Relaxed structures: MoPt6Ni5

One point defect at a time was put into MoPt6Ni5: Pt-on-Ni antisite (site 3 of 3); Pt vacancy (next to 2 Mo, 6 Ni and 4 Pt). The perfect cell has 36 atoms. Its lattice was held, and the atoms relaxed.

MoPt6Ni5 (Cmmm), spin-polarized, relaxed in r2SCAN:
{"group": "Cmmm", "cell": {"a": 3.822, "b": 11.465, "c": 7.357}, "sites": [["Mo", "2a", 0, 0, 0], ["Ni", "2d", 0, 0, 0.5], ["Ni", "4i", 0, 0.337, 0], ["Ni", "4j", 0, 0.3379, 0.5], ["Pt", "4l", 0, 0.5, 0.2487], ["Pt", "8n", 0, 0.168, 0.2532]]}

MoPt6Ni5 (Cmmm), spin-polarized, relaxed in r2SCAN+rVV10:
{"group": "Cmmm", "cell": {"a": 3.81, "b": 11.424, "c": 7.326}, "sites": [["Mo", "2a", 0, 0, 0], ["Ni", "2d", 0, 0, 0.5], ["Ni", "4i", 0, 0.3367, 0], ["Ni", "4j", 0, 0.3378, 0.5], ["Pt", "4l", 0, 0.5, 0.2492], ["Pt", "8n", 0, 0.168, 0.2534]]}

A neutral Pt-on-Ni antisite (site 3 of 3) in MoPt6Ni5 (Cmmm), 36-atom cell, spin-polarized, relaxed in r2SCAN:
36
Lattice="-5.7331 -5.7326 0 5.7331 -5.7326 0 -3.822 0 7.3572" pbc="T T T"
Ni 0.011 -7.602 0.02
Ni 3.822 -7.6 0
Mo -1.911 -5.709 0
Mo 1.925 -5.741 0.009
Ni -3.814 -3.861 0.008
Ni 3.822 -3.879 0
Pt -1.888 -7.657 1.804
Pt -3.829 -5.715 1.786
Pt 0.002 -5.727 1.832
Pt 3.827 -5.734 1.839
Pt 1.915 -3.825 1.811
Pt -0.023 -1.935 1.807
Pt 0.001 -9.539 1.866
Pt 1.914 -7.654 1.877
Pt -1.917 -3.806 1.873
Ni -1.902 -9.608 3.677
Pt -3.822 -7.605 3.679
Ni 0.001 -7.595 3.673
Ni -5.743 -5.729 3.683
Ni -1.901 -5.729 3.675
Ni 1.911 -5.724 3.679
Ni -3.822 -3.868 3.679
Ni -0.009 -3.875 3.68
Ni -1.912 -1.862 3.684
Pt -3.826 -9.558 5.546
Pt -1.888 -7.668 5.55
Pt -7.646 -5.727 5.525
Pt -0.005 -5.734 5.518
Pt -5.727 -3.806 5.485
Pt -1.912 -3.806 5.491
Pt -3.825 -1.922 5.48
Pt -5.756 -7.657 5.553
Pt -3.815 -5.715 5.571
Ni -7.655 -7.602 7.337
Mo 1.897 -5.741 7.349
Ni -3.83 -3.861 7.349

A neutral Pt-on-Ni antisite (site 3 of 3) in MoPt6Ni5 (Cmmm), 36-atom cell, spin-polarized, relaxed in PBEsol:
36
Lattice="-5.6944 -5.6864 0 5.6944 -5.6864 0 -3.7963 0 7.3182" pbc="T T T"
Ni 0.01 -7.545 0.016
Ni 3.796 -7.546 0
Mo -1.898 -5.664 0
Mo 1.908 -5.696 0.008
Ni -3.786 -3.824 0.006
Ni 3.796 -3.844 0
Pt -1.878 -7.596 1.798
Pt -3.801 -5.665 1.792
Pt -0.001 -5.683 1.837
Pt 3.801 -5.689 1.841
Pt 1.9 -3.8 1.8
Pt -0.023 -1.917 1.807
Pt 0.002 -9.464 1.852
Pt 1.899 -7.59 1.865
Pt -1.903 -3.776 1.859
Ni -1.896 -9.509 3.657
Pt -3.796 -7.563 3.659
Ni -0.005 -7.549 3.654
Ni -5.699 -5.68 3.661
Ni -1.894 -5.68 3.657
Ni 1.898 -5.679 3.659
Ni -3.796 -3.826 3.659
Ni -0.003 -3.822 3.661
Ni -1.893 -1.862 3.664
Pt -3.798 -9.487 5.518
Pt -5.715 -7.596 5.52
Pt -1.875 -7.603 5.511
Pt -7.592 -5.683 5.481
Pt -3.791 -5.665 5.526
Pt -0.005 -5.689 5.477
Pt -5.69 -3.776 5.459
Pt -1.9 -3.778 5.466
Pt -3.797 -1.904 5.453
Ni -7.603 -7.545 7.303
Mo 1.888 -5.696 7.31
Ni -3.806 -3.824 7.312

A neutral Pt-on-Ni antisite (site 3 of 3) in MoPt6Ni5 (Cmmm), 36-atom cell, spin-polarized, relaxed in r2SCAN+rVV10:
36
Lattice="-5.7146 -5.712 0 5.7146 -5.712 0 -3.8097 0 7.3265" pbc="T T T"
Ni 0.012 -7.578 0.019
Ni 3.81 -7.576 0
Mo -1.905 -5.688 0
Mo 1.918 -5.721 0.009
Ni 3.81 -3.863 0
Ni -3.801 -3.843 0.008
Pt -1.883 -7.63 1.797
Pt -3.816 -5.694 1.782
Pt 0.001 -5.706 1.828
Pt 3.815 -5.713 1.835
Pt 1.908 -3.811 1.804
Pt -0.024 -1.928 1.803
Pt 0.002 -9.504 1.86
Pt 1.907 -7.627 1.872
Pt -1.911 -3.791 1.866
Ni -1.897 -9.57 3.661
Pt -3.81 -7.58 3.663
Ni -0.002 -7.569 3.658
Ni -5.723 -5.709 3.667
Ni -1.897 -5.709 3.659
Ni 1.905 -5.702 3.663
Ni -3.81 -3.856 3.663
Ni -0.008 -3.858 3.665
Ni -1.903 -1.857 3.669
Pt -3.813 -9.523 5.523
Pt -5.737 -7.63 5.53
Pt -1.881 -7.64 5.524
Pt -7.62 -5.706 5.498
Pt -3.803 -5.694 5.545
Pt -0.005 -5.713 5.491
Pt -5.709 -3.791 5.46
Pt -1.907 -3.792 5.467
Pt -3.812 -1.915 5.455
Ni -7.632 -7.578 7.307
Mo 1.891 -5.721 7.318
Ni -3.819 -3.843 7.319

A neutral Pt vacancy (next to 2 Mo, 6 Ni and 4 Pt) in MoPt6Ni5 (Cmmm), 36-atom cell, spin-polarized, relaxed in r2SCAN:
35
Lattice="-5.7331 -5.7326 0 5.7331 -5.7326 0 -3.822 0 7.3572" pbc="T T T"
Ni 0.006 -7.61 0.02
Ni 3.812 -7.618 0.015
Ni -3.819 -7.548 0.027
Mo -5.685 -5.733 0.028
Mo -1.957 -5.733 0.048
Mo 1.906 -5.733 0.023
Ni -3.819 -3.918 0.027
Ni 0.006 -3.855 0.02
Ni 3.812 -3.847 0.015
Pt 0.06 -9.597 1.829
Pt -1.974 -7.598 1.836
Pt -1.974 -3.867 1.836
Pt 0.06 -1.869 1.829
Pt 1.912 -7.681 1.878
Pt -0.014 -5.733 1.866
Pt 3.836 -5.733 1.85
Pt 1.912 -3.785 1.878
Ni -3.831 -7.526 3.63
Ni -5.643 -5.733 3.617
Ni -2.012 -5.733 3.634
Ni -3.831 -3.94 3.63
Ni -1.883 -9.575 3.665
Ni -0.014 -7.613 3.67
Ni 1.915 -5.733 3.684
Ni -0.014 -3.852 3.67
Ni -1.883 -1.89 3.665
Pt -3.804 -9.53 5.504
Pt -5.745 -7.677 5.489
Pt -1.916 -7.626 5.475
Pt -7.629 -5.733 5.518
Pt -5.745 -3.788 5.489
Pt -1.916 -3.839 5.475
Pt -3.804 -1.935 5.504
Pt -3.868 -5.733 5.566
Pt 0.033 -5.733 5.565

A neutral Pt vacancy (next to 2 Mo, 6 Ni and 4 Pt) in MoPt6Ni5 (Cmmm), 36-atom cell, spin-polarized, relaxed in PBEsol:
35
Lattice="-5.6944 -5.6864 0 5.6944 -5.6864 0 -3.7963 0 7.3182" pbc="T T T"
Ni 0.003 -7.561 0.019
Ni 3.79 -7.562 0.015
Ni -3.793 -7.493 0.027
Mo -5.652 -5.686 0.024
Mo -1.947 -5.686 0.048
Mo 1.897 -5.686 0.015
Ni -3.793 -3.88 0.027
Ni 0.003 -3.812 0.019
Ni 3.79 -3.811 0.015
Pt 0.054 -9.524 1.834
Pt -1.953 -7.533 1.844
Pt -0.005 -5.686 1.848
Pt 3.804 -5.686 1.839
Pt -1.953 -3.84 1.844
Pt 0.054 -1.848 1.834
Pt 1.899 -7.62 1.861
Pt 1.899 -3.753 1.861
Ni -1.879 -9.499 3.643
Ni -0.01 -7.553 3.648
Ni -3.803 -7.477 3.618
Ni -5.628 -5.686 3.613
Ni -1.97 -5.686 3.633
Ni -3.803 -3.896 3.618
Ni -0.01 -3.82 3.648
Ni -1.879 -1.874 3.643
Ni 1.903 -5.686 3.657
Pt -3.783 -9.454 5.462
Pt -5.701 -7.608 5.46
Pt -1.905 -7.572 5.451
Pt -7.579 -5.686 5.479
Pt -3.838 -5.686 5.526
Pt 0.028 -5.686 5.516
Pt -5.701 -3.765 5.46
Pt -1.905 -3.801 5.451
Pt -3.783 -1.919 5.462

A neutral Pt vacancy (next to 2 Mo, 6 Ni and 4 Pt) in MoPt6Ni5 (Cmmm), 36-atom cell, spin-polarized, relaxed in r2SCAN+rVV10:
35
Lattice="-5.7146 -5.712 0 5.7146 -5.712 0 -3.8097 0 7.3265" pbc="T T T"
Ni 0.005 -7.588 0.02
Ni 3.801 -7.593 0.015
Ni -3.807 -7.526 0.025
Mo -5.662 -5.712 0.029
Mo 1.901 -5.712 0.023
Ni -3.807 -3.898 0.025
Ni 0.005 -3.836 0.02
Ni 3.801 -3.831 0.015
Mo -1.958 -5.712 0.051
Pt 0.059 -9.561 1.825
Pt -1.967 -7.573 1.832
Pt 3.824 -5.712 1.845
Pt -1.967 -3.851 1.832
Pt 0.059 -1.863 1.825
Pt 1.906 -7.651 1.871
Pt -0.014 -5.712 1.86
Pt 1.906 -3.773 1.871
Ni -1.878 -9.54 3.649
Ni -3.818 -7.496 3.615
Ni -5.622 -5.712 3.602
Ni -2.008 -5.712 3.62
Ni -3.818 -3.928 3.615
Ni -1.878 -1.884 3.649
Ni -0.013 -7.585 3.655
Ni 1.908 -5.712 3.667
Ni -0.013 -3.838 3.655
Pt -3.792 -9.495 5.477
Pt -5.725 -7.649 5.466
Pt -1.91 -7.6 5.452
Pt -7.604 -5.712 5.488
Pt -3.855 -5.712 5.544
Pt 0.032 -5.712 5.538
Pt -5.725 -3.775 5.466
Pt -1.91 -3.824 5.452
Pt -3.792 -1.929 5.477
